Relaxed structures: Ta4MoS3Se7

In Ta4MoS3Se7, one S atom in 9 (site 3 of 3) was replaced by P, As or I. All runs used one cell of 45 atoms, in which the atoms and the lattice relaxed.

Ta4MoS3Se7 (Cm), relaxed in BEEF-vdW (VASP):
{"group": "Cm", "cell": {"a": 5.905, "b": 3.409, "c": 33.84, "beta": 93.34}, "sites": [["Mo", "2a", 0.4996, 0.5, 0.9984], ["S", "2a", 0.0174, 0.5, 0.5524], ["S", "2a", 0.048, 0.5, 0.6439], ["S", "2a", 0.1509, 0, 0.4529], ["Se", "2a", 0.1188, 0, 0.3568], ["Se", "2a", 0.217, 0.5, 0.1511], ["Se", "2a", 0.2508, 0.5, 0.2522], ["Se", "2a", 0.3166, 0, 0.9495], ["Se", "2a", 0.3492, 0, 0.0472], ["Se", "2a", 0.4153, 0.5, 0.746], ["Se", "2a", 0.4491, 0.5, 0.8472], ["Ta", "2a", 0.0989, 0.5, 0.7966], ["Ta", "2a", 0.1994, 0, 0.5981], ["Ta", "2a", 0.3026, 0.5, 0.4081], ["Ta", "2a", 0.4006, 0, 0.2016]]}

P substituting for S (site 3 of 3) in Ta4MoS3Se7 (Cm), 1 in 9, relaxed in r2SCAN+D3(BJ) (our DFT code):
45
Lattice="5.077 -2.9312 0.0003 5.077 2.9312 0.0001 -1.6911 0.9764 31.521" pbc="T T T"
Mo -0.003 0.002 0.049
Mo 3.382 0.002 0.049
Mo 6.767 0.002 0.049
Se 3.382 -1.953 1.676
Se 1.69 0.979 1.676
Se 5.074 0.979 1.676
Se -0.003 0.002 4.773
Se 3.382 0.002 4.773
Se 6.766 0.002 4.773
Ta 1.689 -0.975 6.454
Ta 5.074 -0.976 6.454
Ta 3.381 1.956 6.454
Se -0.003 0.002 8.137
Se 3.382 0.002 8.137
Se 6.766 0.002 8.137
S 1.696 -0.977 11.182
S 5.079 -0.98 11.182
S 3.384 1.955 11.181
Ta 3.387 -1.955 12.712
Ta 1.694 0.975 12.712
Ta 5.078 0.977 12.697
S 5.079 -0.971 14.239
S 6.765 1.949 14.239
S 3.391 1.95 14.239
S 3.39 -1.957 17.107
S 1.697 0.974 17.107
P 5.083 0.974 17.158
Ta 0.005 0.014 18.594
Ta 3.375 -0.011 18.594
Ta 6.79 -0.012 18.594
Se 3.39 -1.957 20.334
Se 1.697 0.974 20.334
Se 5.082 0.974 20.323
Se 3.389 0.001 23.444
Se 6.768 0 23.444
Se 5.078 2.928 23.444
Ta 1.699 -0.975 25.124
Ta 5.078 -0.984 25.124
Ta 3.381 1.956 25.124
Se 3.388 0.001 26.809
Se 6.768 0.001 26.809
Se 5.078 2.928 26.809
Se 1.691 -0.976 29.945
Se 5.076 -0.976 29.945
Se 3.383 1.955 29.945

P substituting for S (site 3 of 3) in Ta4MoS3Se7 (Cm), 1 in 9, relaxed in rVV10 (our DFT code):
45
Lattice="5.1507 -2.9738 -0.0001 5.1507 2.9737 -0.0001 -1.7174 0.9915 31.7461" pbc="T T T"
Mo 5.143 -2.969 0.045
Mo 3.426 0.005 0.045
Mo 6.859 0.005 0.044
Se 3.426 -1.978 1.705
Se 1.709 0.996 1.705
Se 5.143 0.996 1.704
Se -0.004 0.002 4.791
Se 3.43 0.002 4.791
Se 6.863 0.002 4.791
Ta 1.713 -0.989 6.505
Ta 5.147 -0.989 6.505
Ta 3.43 1.985 6.505
Se -0.004 0.002 8.222
Se 3.43 0.002 8.222
Se 6.864 0.002 8.222
S 1.722 -0.991 11.251
S 5.153 -0.996 11.251
S 3.434 1.982 11.251
Ta 3.437 -1.984 12.803
Ta 1.72 0.99 12.803
Ta 5.154 0.99 12.787
S 5.154 -0.986 14.352
S 3.443 1.977 14.352
S 6.865 1.977 14.352
S 3.441 -1.987 17.215
S 1.724 0.987 17.215
P 5.158 0.987 17.275
Ta 0.007 0.017 18.72
Ta 3.423 -0.015 18.72
Ta 6.894 -0.015 18.721
Se 3.441 -1.987 20.499
Se 1.724 0.987 20.499
Se 5.158 0.987 20.485
Se 3.437 0.001 23.588
Se 6.867 0.001 23.588
Se 5.152 2.971 23.588
Ta 1.722 -0.99 25.3
Ta 5.152 -0.996 25.3
Ta 3.431 1.984 25.3
Se 3.436 0 27.02
Se 6.867 0 27.019
Se 5.151 2.971 27.02
Se 1.708 -0.986 30.133
Se 5.142 -0.986 30.133
Se 3.425 1.988 30.133

P substituting for S (site 3 of 3) in Ta4MoS3Se7 (Cm), 1 in 9, relaxed in BEEF-vdW (VASP):
45
Lattice="5.1205 -2.9563 0.0015 5.1205 2.9563 0.0007 -1.7001 0.9816 33.621" pbc="T T T"
Mo 0.01 -0.006 0.064
Mo 3.424 -0.006 0.065
Mo 6.838 -0.006 0.066
Se 3.424 -1.977 1.715
Se 1.717 0.98 1.715
Se 5.13 0.98 1.715
Se -0.003 0.002 5.156
Se 3.411 0.002 5.157
Se 6.824 0.002 5.158
Ta 1.704 -0.984 6.863
Ta 5.117 -0.983 6.864
Ta 3.41 1.973 6.863
Se -0.004 0.002 8.57
Se 3.41 0.002 8.571
Se 6.824 0.002 8.571
S 1.708 -0.984 12.019
S 5.12 -0.987 12.02
S 3.412 1.972 12.019
Ta 3.413 -1.97 13.563
Ta 1.706 0.986 13.563
Ta 5.12 0.986 13.555
S 5.12 -0.981 15.104
S 3.416 1.97 15.104
S 6.823 1.97 15.104
S 3.418 -1.973 18.33
S 1.711 0.983 18.329
P 5.125 0.983 18.389
Ta 0.004 0.015 19.831
Ta 3.403 -0.011 19.831
Ta 6.847 -0.011 19.832
Se 3.417 -1.973 21.598
Se 1.711 0.983 21.597
Se 5.124 0.983 21.589
Se 3.418 -0.002 25.103
Se 6.83 -0.002 25.104
Se 5.124 2.954 25.103
Ta 1.711 -0.987 26.808
Ta 5.123 -0.988 26.809
Ta 3.415 1.97 26.808
Se 0.003 -0.002 28.516
Se 3.417 -0.001 28.516
Se 6.829 -0.001 28.517
Se 1.724 -0.995 32.037
Se 5.138 -0.995 32.037
Se 3.431 1.961 32.037

P substituting for S (site 3 of 3) in Ta4MoS3Se7 (Cm), 1 in 9, relaxed in HSE06+D3(BJ) (our DFT code):
45
Lattice="4.9917 -2.882 0.0097 4.9932 2.8844 0.0049 -1.6186 0.9345 30.2041" pbc="T T T"
Mo 0.003 -0.002 0.05
Mo 3.331 -0.001 0.055
Mo 6.659 0 0.06
Se 3.328 -1.922 1.676
Se 1.665 0.961 1.672
Se 4.993 0.962 1.676
Se -0.001 0 4.485
Se 3.328 0.001 4.489
Se 6.656 0.002 4.493
Ta 1.661 -0.959 6.17
Ta 4.989 -0.958 6.175
Ta 3.325 1.925 6.171
Se -0.006 0.003 7.858
Se 3.323 0.004 7.863
Se 6.65 0.005 7.865
S 5.007 -0.942 10.66
S 3.287 1.947 10.652
S 6.649 1.902 10.66
Ta 3.366 -1.884 12.195
Ta 1.651 0.909 12.19
Ta 4.924 1.002 12.171
S 5.002 -0.923 13.729
S 3.297 1.941 13.721
S 6.63 1.897 13.729
S 3.393 -1.932 16.339
S 1.706 0.91 16.334
P 5.104 0.898 16.369
Ta 6.757 -0.056 17.836
Ta 3.37 0.006 17.829
Ta 5.01 2.846 17.829
Se 3.386 -1.937 19.57
Se 1.707 0.919 19.565
Se 5.053 0.927 19.563
Se 3.378 -0.025 22.402
Se 6.704 -0.026 22.405
Se 5.04 2.855 22.402
Ta 1.712 -0.986 24.082
Ta 5.038 -0.989 24.087
Ta 3.371 1.898 24.083
Se 3.373 -0.024 25.774
Se 6.698 -0.022 25.779
Se 5.037 2.858 25.774
Se 1.714 -0.989 28.642
Se 5.042 -0.989 28.647
Se 3.379 1.894 28.642

As substituting for S (site 3 of 3) in Ta4MoS3Se7 (Cm), 1 in 9, relaxed in r2SCAN+D3(BJ) (our DFT code):
45
Lattice="5.0796 -2.9327 -0.0002 5.0796 2.9327 -0.0001 -1.6942 0.9781 31.5496" pbc="T T T"
Mo 0 0 0.052
Mo 3.386 0 0.052
Mo 6.773 0 0.052
Se 3.386 -1.955 1.679
Se 1.693 0.978 1.679
Se 5.08 0.978 1.679
Se 0 0 4.774
Se 3.387 0 4.774
Se 6.773 0 4.773
Ta 1.694 -0.978 6.454
Ta 5.08 -0.978 6.454
Ta 3.386 1.955 6.454
Se 0 0 8.137
Se 3.387 0 8.137
Se 6.773 0 8.137
S 1.695 -0.976 11.181
S 5.08 -0.98 11.181
S 3.384 1.956 11.181
Ta 3.386 -1.955 12.712
Ta 1.693 0.978 12.712
Ta 5.08 0.977 12.692
S 5.08 -0.973 14.237
S 3.391 1.953 14.237
S 6.768 1.953 14.237
As 5.078 0.979 17.037
S 3.385 -1.955 17.146
S 1.692 0.979 17.146
Ta -0.001 0.031 18.633
Ta 3.359 -0.015 18.633
Ta 6.797 -0.014 18.633
Se 5.078 0.978 20.332
Se 3.385 -1.955 20.378
Se 1.692 0.978 20.378
Se 3.388 0.002 23.48
Se 6.769 0.002 23.48
Se 5.079 2.93 23.48
Ta 1.698 -0.974 25.159
Ta 5.079 -0.983 25.159
Ta 3.38 1.959 25.159
Se 3.388 0.002 26.843
Se 6.77 0.002 26.843
Se 5.079 2.931 26.843
Se 1.692 -0.977 29.977
Se 5.078 -0.977 29.977
Se 3.385 1.956 29.977

As substituting for S (site 3 of 3) in Ta4MoS3Se7 (Cm), 1 in 9, relaxed in rVV10 (our DFT code):
45
Lattice="5.1534 -2.9753 -0.0011 5.1534 2.9753 -0.0005 -1.7227 0.9946 31.769" pbc="T T T"
Mo 0 0 0.048
Mo 3.435 0 0.047
Mo 6.871 0 0.046
Se 3.436 -1.984 1.706
Se 1.718 0.992 1.707
Se 5.153 0.992 1.706
Se -0.001 0.001 4.792
Se 3.434 0.001 4.791
Se 6.87 0.001 4.791
Ta 1.717 -0.991 6.505
Ta 5.152 -0.991 6.504
Ta 3.434 1.984 6.505
Se -0.001 0 8.222
Se 3.435 0.001 8.221
Se 6.87 0.001 8.221
S 1.718 -0.989 11.248
S 5.151 -0.993 11.247
S 3.431 1.986 11.248
Ta 3.433 -1.982 12.801
Ta 1.715 0.993 12.801
Ta 5.151 0.993 12.777
S 5.151 -0.986 14.347
S 3.438 1.982 14.347
S 6.865 1.982 14.347
As 5.151 0.993 17.13
S 3.433 -1.982 17.251
S 1.715 0.993 17.251
Ta -0.003 0.037 18.758
Ta 3.402 -0.016 18.758
Ta 6.9 -0.017 18.757
Se 3.433 -1.982 20.541
Se 1.716 0.993 20.542
Se 5.151 0.993 20.486
Se 3.434 0.004 23.62
Se 6.865 0.004 23.619
Se 5.15 2.975 23.62
Ta 1.718 -0.987 25.331
Ta 5.15 -0.994 25.331
Ta 3.428 1.988 25.331
Se 3.434 0.003 27.05
Se 6.866 0.003 27.049
Se 5.15 2.975 27.05
Se 1.712 -0.989 30.159
Se 5.148 -0.989 30.159
Se 3.43 1.987 30.159

As substituting for S (site 3 of 3) in Ta4MoS3Se7 (Cm), 1 in 9, relaxed in BEEF-vdW (VASP):
45
Lattice="5.1223 -2.9574 -0.0001 5.1223 2.9573 -0.0001 -1.7077 0.9859 33.6127" pbc="T T T"
Mo 0 0 0.063
Mo 3.415 0 0.063
Mo 6.83 0 0.062
Se 3.415 -1.972 1.712
Se 1.708 0.986 1.712
Se 5.123 0.986 1.712
Se 0.001 -0.001 5.147
Se 3.416 -0.001 5.147
Se 6.831 -0.001 5.147
Ta 1.709 -0.987 6.853
Ta 5.124 -0.987 6.853
Ta 3.416 1.971 6.853
Se 0.001 -0.001 8.56
Se 3.416 -0.001 8.56
Se 6.831 -0.001 8.56
S 1.711 -0.986 12.014
S 5.124 -0.989 12.014
S 3.415 1.971 12.014
Ta 5.124 0.985 13.546
Ta 3.417 -1.973 13.558
Ta 1.709 0.985 13.558
S 5.124 -0.983 15.097
S 3.42 1.969 15.097
S 6.828 1.969 15.097
As 5.12 0.987 18.208
S 3.413 -1.97 18.348
S 1.705 0.987 18.348
Ta -0.002 0.028 19.848
Ta 3.389 -0.012 19.848
Ta 6.851 -0.012 19.848
Se 3.413 -1.97 21.619
Se 1.705 0.987 21.619
Se 5.12 0.987 21.572
Se 3.414 0.001 25.108
Se 6.827 0.001 25.108
Se 5.12 2.958 25.108
Ta 1.707 -0.984 26.814
Ta 5.121 -0.986 26.814
Ta 3.412 1.973 26.814
Se -0.002 0.001 28.521
Se 3.414 0.001 28.521
Se 6.827 0.001 28.521
Se 1.707 -0.986 32.026
Se 5.122 -0.986 32.026
Se 3.415 1.972 32.026

As substituting for S (site 3 of 3) in Ta4MoS3Se7 (Cm), 1 in 9, relaxed in HSE06+D3(BJ) (our DFT code):
45
Lattice="4.9949 -2.8838 -0.0005 4.9948 2.8837 -0.0003 -1.6673 0.9626 30.1762" pbc="T T T"
Mo 0 0 0.046
Mo 3.33 0 0.046
Mo 6.66 0 0.045
Se 3.33 -1.923 1.666
Se 1.665 0.961 1.666
Se 4.995 0.961 1.666
Se 0 0 4.485
Se 3.33 0 4.485
Se 6.659 0 4.485
Ta 1.665 -0.961 6.168
Ta 4.995 -0.961 6.167
Ta 3.329 1.923 6.168
Se 0 0 7.857
Se 3.33 0 7.857
Se 6.659 0 7.857
S 1.666 -0.958 10.648
S 4.993 -0.964 10.648
S 3.327 1.924 10.648
Ta 1.664 0.963 12.185
Ta 4.995 0.961 12.152
Ta 8.323 0.961 12.184
S 4.993 -0.952 13.708
S 3.338 1.918 13.708
S 6.651 1.919 13.708
As 4.993 0.962 16.194
S 3.328 -1.921 16.319
S 1.663 0.962 16.32
Ta -0.002 0.028 17.813
Ta 3.305 -0.012 17.813
Ta 6.682 -0.013 17.812
Se 4.994 0.962 19.517
Se 3.328 -1.922 19.556
Se 1.663 0.962 19.556
Se 3.331 0.002 22.376
Se 6.656 0.002 22.375
Se 4.993 2.882 22.376
Ta 1.666 -0.958 24.058
Ta 4.993 -0.964 24.058
Ta 3.325 1.925 24.058
Se 3.33 0.002 25.747
Se 6.656 0.002 25.747
Se 4.993 2.883 25.747
Se 1.663 -0.96 28.604
Se 4.992 -0.96 28.604
Se 3.327 1.924 28.604

I substituting for S (site 3 of 3) in Ta4MoS3Se7 (Cm), 1 in 9, relaxed in r2SCAN+D3(BJ) (our DFT code):
45
Lattice="5.0824 -2.9343 -0.0001 5.0824 2.9343 -0.0001 -1.6946 0.9784 31.9992" pbc="T T T"
Mo 0 0 0.047
Mo 3.388 0 0.047
Mo 6.776 0 0.047
Se 3.388 -1.956 1.673
Se 1.694 0.978 1.673
Se 5.082 0.978 1.673
Se 0 0 4.767
Se 3.389 0 4.767
Se 6.777 0 4.767
Ta 1.694 -0.979 6.447
Ta 5.083 -0.978 6.447
Ta 3.389 1.956 6.447
Se 0 0 8.129
Se 3.389 0 8.129
Se 6.777 0 8.129
S 5.082 -0.976 11.178
S 3.39 1.955 11.178
S 6.775 1.955 11.178
Ta 3.388 -1.956 12.7
Ta 1.694 0.978 12.7
Ta 5.082 0.978 12.706
S 1.701 -0.974 14.235
S 5.082 -0.986 14.235
S 3.381 1.96 14.235
I 5.082 0.978 17.175
S 3.388 -1.956 17.639
S 1.694 0.978 17.639
Ta 3.332 -0.032 19.155
Ta 6.832 -0.032 19.155
Ta -0.001 0.064 19.155
Se 5.082 0.978 20.739
Se 3.388 -1.956 20.868
Se 1.694 0.978 20.868
Se 3.391 0.003 23.941
Se 6.772 0.003 23.941
Se 5.082 2.93 23.941
Ta 1.699 -0.975 25.622
Ta 5.082 -0.984 25.622
Ta 3.382 1.96 25.622
Se 3.389 0.001 27.302
Se 6.774 0.001 27.302
Se 5.082 2.933 27.302
Se 1.693 -0.978 30.422
Se 5.082 -0.978 30.422
Se 3.388 1.957 30.422

I substituting for S (site 3 of 3) in Ta4MoS3Se7 (Cm), 1 in 9, relaxed in rVV10 (our DFT code):
45
Lattice="5.1554 -2.9765 -0.0008 5.1554 2.9765 -0.0004 -1.7223 0.9944 32.2224" pbc="T T T"
Mo 0 0 0.048
Mo 3.437 0 0.047
Mo 6.874 0 0.047
Se 3.437 -1.984 1.706
Se 1.719 0.992 1.707
Se 5.155 0.992 1.706
Se 0 0 4.79
Se 3.437 0 4.79
Se 6.874 0 4.789
Ta 1.718 -0.992 6.504
Ta 5.155 -0.992 6.503
Ta 3.437 1.984 6.504
Se 0 0 8.22
Se 3.437 0 8.219
Se 6.874 0 8.219
S 5.154 -0.989 11.249
S 3.437 1.984 11.249
S 6.87 1.984 11.249
Ta 3.435 -1.983 12.793
Ta 1.717 0.993 12.794
Ta 5.154 0.993 12.797
S 5.154 -1.001 14.35
S 1.725 -0.987 14.35
S 3.427 1.99 14.35
I 5.153 0.994 17.255
S 3.434 -1.983 17.732
S 1.716 0.994 17.732
Ta 3.376 -0.032 19.27
Ta 6.93 -0.032 19.27
Ta -0.003 0.069 19.271
Se 5.153 0.994 20.886
Se 3.435 -1.983 21.02
Se 1.716 0.994 21.02
Se 3.437 0.004 24.084
Se 6.867 0.004 24.083
Se 5.152 2.974 24.084
Ta 1.72 -0.987 25.798
Ta 5.152 -0.996 25.797
Ta 3.429 1.989 25.798
Se 3.435 0.003 27.512
Se 6.87 0.003 27.511
Se 5.152 2.977 27.512
Se 1.714 -0.99 30.614
Se 5.151 -0.989 30.613
Se 3.433 1.987 30.614

I substituting for S (site 3 of 3) in Ta4MoS3Se7 (Cm), 1 in 9, relaxed in BEEF-vdW (VASP):
45
Lattice="5.1266 -2.9599 0.0008 5.1266 2.9598 0.0004 -1.7049 0.9843 33.9906" pbc="T T T"
Mo 0 0 0.043
Mo 3.418 0 0.043
Mo 6.835 0 0.044
Se 3.418 -1.973 1.692
Se 1.709 0.987 1.692
Se 5.126 0.987 1.692
Se 0.001 -0.001 5.122
Se 3.419 -0.001 5.122
Se 6.837 -0.001 5.123
Ta 1.71 -0.987 6.827
Ta 5.128 -0.987 6.828
Ta 3.419 1.973 6.827
Se 0.001 0 8.533
Se 3.418 0 8.533
Se 6.836 0 8.534
S 5.128 -0.987 11.988
S 3.42 1.972 11.988
S 6.836 1.972 11.988
Ta 3.419 -1.974 13.525
Ta 1.71 0.986 13.525
Ta 5.128 0.986 13.529
S 1.714 -0.985 15.07
S 5.128 -0.992 15.071
S 3.415 1.975 15.07
I 5.13 0.985 18.325
S 3.421 -1.975 18.824
S 1.712 0.985 18.824
Ta 3.363 -0.035 20.347
Ta 6.895 -0.035 20.347
Ta 0.003 0.064 20.346
Se 5.129 0.985 21.95
Se 3.42 -1.975 22.087
Se 1.711 0.985 22.087
Se 3.422 -0.001 25.508
Se 6.837 -0.001 25.509
Se 5.13 2.957 25.508
Ta 1.714 -0.987 27.214
Ta 5.129 -0.991 27.214
Ta 3.419 1.973 27.214
Se 3.421 -0.001 28.918
Se 6.838 -0.001 28.918
Se 5.129 2.958 28.918
Se 1.713 -0.989 32.386
Se 5.131 -0.989 32.387
Se 3.422 1.971 32.386

I substituting for S (site 3 of 3) in Ta4MoS3Se7 (Cm), 1 in 9, relaxed in HSE06+D3(BJ) (our DFT code):
45
Lattice="4.9984 -2.8858 -0.0021 4.9983 2.8857 -0.0011 -1.6761 0.9677 30.6675" pbc="T T T"
Mo 0 0 0.04
Mo 3.332 0 0.039
Mo 6.665 0 0.038
Se 3.333 -1.924 1.658
Se 1.667 0.961 1.659
Se 4.999 0.961 1.658
Se 0.001 0 4.477
Se 3.333 0 4.476
Se 6.665 0 4.474
Ta 1.667 -0.963 6.158
Ta 5 -0.962 6.157
Ta 3.333 1.923 6.158
Se 0.002 -0.001 7.848
Se 3.334 -0.001 7.847
Se 6.666 -0.001 7.844
S 5.028 -0.943 10.649
S 6.663 1.888 10.649
S 3.308 1.938 10.65
Ta 3.391 -1.892 12.176
Ta 1.668 0.894 12.177
Ta 4.943 0.994 12.183
S 5.028 -0.961 13.718
S 3.296 1.945 13.719
S 6.678 1.898 13.718
I 4.984 0.97 16.421
S 3.32 -1.916 16.839
S 1.653 0.969 16.84
Ta 3.272 -0.02 18.369
Ta 6.699 -0.02 18.367
Ta -0.013 0.062 18.37
Se 4.987 0.969 19.976
Se 3.32 -1.917 20.075
Se 1.654 0.969 20.076
Se 3.325 0.008 22.871
Se 6.65 0.008 22.87
Se 4.988 2.888 22.871
Ta 1.659 -0.954 24.556
Ta 4.988 -0.96 24.555
Ta 3.318 1.932 24.556
Se 3.323 0.006 26.24
Se 6.654 0.006 26.239
Se 4.989 2.89 26.24
Se 1.655 -0.956 29.09
Se 4.988 -0.956 29.089
Se 3.322 1.93 29.09
